Relaxed structures: LaYO3

One point defect at a time was put into LaYO3: O vacancy (4-fold site); O vacancy (12-fold site); Y-on-La antisite. The perfect cell has 30 atoms. Its lattice was held, and the atoms relaxed.

A neutral O vacancy (4-fold site) in LaYO3 (P3m1), 30-atom cell, relaxed in PBE (Quantum ESPRESSO):
{"group": "P31m", "cell": {"a": 6.609, "c": 12.108}, "sites": [["La", "3c", 0, 0.3332, 0.884], ["La", "3c", 0, 0.3337, 0.3822], ["O", "1a", 0, 0, 0.8153], ["O", "2b", "1/3", "2/3", 0.3161], ["O", "2b", "1/3", "2/3", 0.8156], ["O", "3c", 0, 0.3275, 0.1726], ["O", "3c", 0, 0.3344, 0.6667], ["O", "3c", 0, 0.6522, 0.0026], ["O", "3c", 0, 0.6718, 0.4983], ["Y", "1a", 0, 0, 0.1301], ["Y", "1a", 0, 0, 0.6294], ["Y", "2b", "1/3", "2/3", 0.1319], ["Y", "2b", "1/3", "2/3", 0.6314]]}

A neutral O vacancy (12-fold site) in LaYO3 (P3m1), 30-atom cell, relaxed in PBE (Quantum ESPRESSO):
{"group": "P31m", "cell": {"a": 6.609, "c": 12.108}, "sites": [["La", "3c", 0, 0.6553, 0.8803], ["La", "3c", 0, 0.6654, 0.3852], ["O", "1a", 0, 0, 0.5063], ["O", "2b", "1/3", "2/3", 0.4994], ["O", "2b", "1/3", "2/3", 0.9977], ["O", "3c", 0, 0.3236, 0.8147], ["O", "3c", 0, 0.3333, 0.3188], ["O", "3c", 0, 0.6605, 0.6668], ["O", "3c", 0, 0.6685, 0.1699], ["Y", "3c", 0, 0.3288, 0.6301], ["Y", "3c", 0, 0.3357, 0.1339]]}

A neutral Y-on-La antisite in LaYO3 (P3m1), 30-atom cell, relaxed in PBE (Quantum ESPRESSO):
{"group": "P31m", "cell": {"a": 6.609, "c": 12.108}, "sites": [["La", "1a", 0, 0, 0.8844], ["La", "2b", "1/3", "2/3", 0.3856], ["La", "2b", "1/3", "2/3", 0.8835], ["O", "1a", 0, 0, 0.1731], ["O", "1a", 0, 0, 0.6791], ["O", "2b", "1/3", "2/3", 0.172], ["O", "2b", "1/3", "2/3", 0.6556], ["O", "3c", 0, 0.301, 0.4969], ["O", "3c", 0, 0.3315, 0.0019], ["O", "3c", 0, 0.6624, 0.8148], ["O", "3c", 0, 0.673, 0.3197], ["Y", "1a", 0, 0, 0.3797], ["Y", "3c", 0, 0.6683, 0.1352], ["Y", "3c", 0, 0.6773, 0.6282]]}
